Relaxed structures: PtSe2

Biaxial strain was applied to PtSe2 in the (0001) plane. Positive strain is tensile. The atoms and the rest of the lattice relaxed, so that the only stress is the imposed one.

PtSe2 (P-3m1), +0.75% biaxial strain in the (0001) plane, relaxed in PBE+D3(BJ) (VASP):
{"group": "P-3m1", "cell": {"a": 3.8, "c": 4.769}, "sites": [["Pt", "1a", 0, 0, 0], ["Se", "2d", "1/3", "2/3", 0.2652]]}

PtSe2 (P-3m1), +1.5% biaxial strain in the (0001) plane, other dimensions held, relaxed in PBE+D3(BJ) (VASP):
{"group": "P-3m1", "cell": {"a": 3.828, "c": 4.818}, "sites": [["Pt", "1a", 0, 0, 0], ["Se", "2d", "1/3", "2/3", 0.2608]]}
